Relaxed structures: Fe6Co3PtNi2

The amount of Pd in Fe6Co3PtNi2 was varied, by putting it in place of one Ni atom in cells of 48 and 24 atoms. In each cell the atoms and the lattice relaxed.

Pd substituting for Ni in Fe6Co3PtNi2 (P4/mmm), 12.5% Pd, spin-polarized, relaxed in PBEsol:
{"group": "I4mm", "cell": {"a": 5.309, "c": 39.101}, "sites": [["Co", "2a", 0, 0, 0.0034], ["Co", "2a", 0, 0, 0.162], ["Co", "2a", 0, 0, 0.3378], ["Co", "2a", 0, 0, 0.5], ["Co", "2a", 0, 0, 0.6602], ["Co", "2a", 0, 0, 0.8365], ["Co", "4b", 0, 0.5, 0.0016], ["Co", "4b", 0, 0.5, 0.1612], ["Co", "4b", 0, 0.5, 0.3373], ["Fe", "8c", 0.2429, 0.2429, 0.9624], ["Fe", "8c", 0.245, 0.245, 0.5404], ["Fe", "8c", 0.2459, 0.2459, 0.8758], ["Fe", "8c", 0.2463, 0.2463, 0.1228], ["Fe", "8c", 0.248, 0.248, 0.701], ["Fe", "8c", 0.2484, 0.2484, 0.2975], ["Ni", "2a", 0, 0, 0.08], ["Ni", "2a", 0, 0, 0.5832], ["Ni", "2a", 0, 0, 0.9187], ["Ni", "4b", 0, 0.5, 0.0816], ["Ni", "4b", 0, 0.5, 0.419], ["Pd", "2a", 0, 0, 0.4196], ["Pt", "2a", 0, 0, 0.2489], ["Pt", "2a", 0, 0, 0.7497], ["Pt", "4b", 0, 0.5, 0.2493]]}

Pd substituting for Ni in Fe6Co3PtNi2 (P4/mmm), 25% Pd, spin-polarized, relaxed in PBEsol:
24
Lattice="-2.6526 2.6526 0 -2.6526 -2.6526 0 2.6526 0 19.7375" pbc="T T T"
Fe -2.653 0 1.835
Fe 0 0 1.835
Co -1.326 -1.326 3.387
Co -1.326 1.326 3.392
Fe -2.653 0 4.901
Fe 0 0 4.901
Pd -1.326 -1.326 6.674
Ni -1.326 1.326 6.672
Fe -2.653 0 8.446
Fe 0 0 8.446
Co -1.326 -1.326 9.987
Co -1.326 1.326 9.982
Fe -2.653 0 11.5
Fe 0 0 11.5
Ni -1.326 -1.326 13.117
Ni -1.326 1.326 13.116
Fe -2.653 0 14.732
Fe 0 0 14.732
Co -1.326 -1.326 16.232
Co -1.326 1.326 16.232
Fe -2.653 0 17.797
Fe 0 0 17.797
Pt -1.326 -1.326 19.686
Pt -1.326 1.326 19.683
